Relaxed structures: PdS2

Sheets with different numbers of (001) layers were taken from layered PdS2, stacked as in the bulk. Each sheet stands free in vacuum, and its atoms and in-plane lattice relaxed.

PdS2 (Pbca), relaxed in r2SCAN+rVV10 (VASP):
{"group": "Pbca", "cell": {"a": 5.478, "b": 5.56, "c": 7.511}, "sites": [["Pd", "4a", 0, 0, 0], ["S", "8c", 0.1046, 0.11, 0.4177]]}

A sheet of PdS2 (Pbca), 1 layer, relaxed in r2SCAN+rVV10 (VASP):
6
Lattice="5.5216 0 0 0 5.4041 0 0 0 14.2537" pbc="T T F"
S 2.153 0.552 6.48
S 4.914 2.15 6.48
Pd 0 0 7.127
Pd 2.761 2.702 7.127
S 0.607 3.254 7.774
S 3.368 4.852 7.774

A sheet of PdS2 (Pbca), 1 layer, relaxed in rev-vdW-DF2 (VASP):
6
Lattice="5.5375 0 0 0 5.4189 0 0 0 14.2537" pbc="T T F"
S 2.157 0.555 6.467
S 4.926 2.154 6.467
Pd 0 0 7.127
Pd 2.769 2.709 7.127
S 0.611 3.264 7.786
S 3.38 4.864 7.786

A sheet of PdS2 (Pbca), 2 layers, relaxed in r2SCAN+rVV10 (VASP):
12
Lattice="5.5397 0 0 0 5.4431 0 0 0 17.9288" pbc="T T F"
S 2.158 0.564 6.439
S 4.928 2.157 6.439
Pd 0.004 0.014 7.111
Pd 2.774 2.708 7.111
S 0.607 3.285 7.703
S 3.377 4.88 7.703
S 0.607 0.563 10.226
S 3.377 2.159 10.226
Pd 0.004 2.735 10.818
Pd 2.774 5.429 10.818
S 2.158 3.286 11.49
S 4.928 4.879 11.49

A sheet of PdS2 (Pbca), 2 layers, relaxed in rev-vdW-DF2 (VASP):
12
Lattice="5.5583 0 0 0 5.4616 0 0 0 17.9288" pbc="T T F"
S 2.163 0.568 6.449
S 4.942 2.162 6.449
Pd 0.005 0.015 7.139
Pd 2.784 2.715 7.139
S 0.611 3.296 7.738
S 3.39 4.896 7.738
S 0.611 0.566 10.191
S 3.39 2.165 10.191
Pd 0.005 2.746 10.79
Pd 2.784 5.446 10.79
S 2.163 3.299 11.479
S 4.942 4.893 11.479
